Relaxed structures: AlB5N6

In AlB5N6, every N atom was replaced by P, As or Sb. Each began in the structure of AlB5N6, and the atoms and the lattice relaxed within its symmetry.

AlB5N6 (P-6m2), unstable to distortion according to a learned potential, relaxed in PBE+D3(BJ) (VASP):
{"group": "P-6m2", "cell": {"a": 2.644, "c": 19.669}, "sites": [["Al", "1a", 0, 0, 0], ["B", "1d", "1/3", "2/3", 0.5], ["B", "2g", 0, 0, 0.3316], ["B", "2h", "1/3", "2/3", 0.164], ["N", "1c", "1/3", "2/3", 0], ["N", "1f", "2/3", "1/3", 0.5], ["N", "2h", "1/3", "2/3", 0.3316], ["N", "2i", "2/3", "1/3", 0.1643]]}
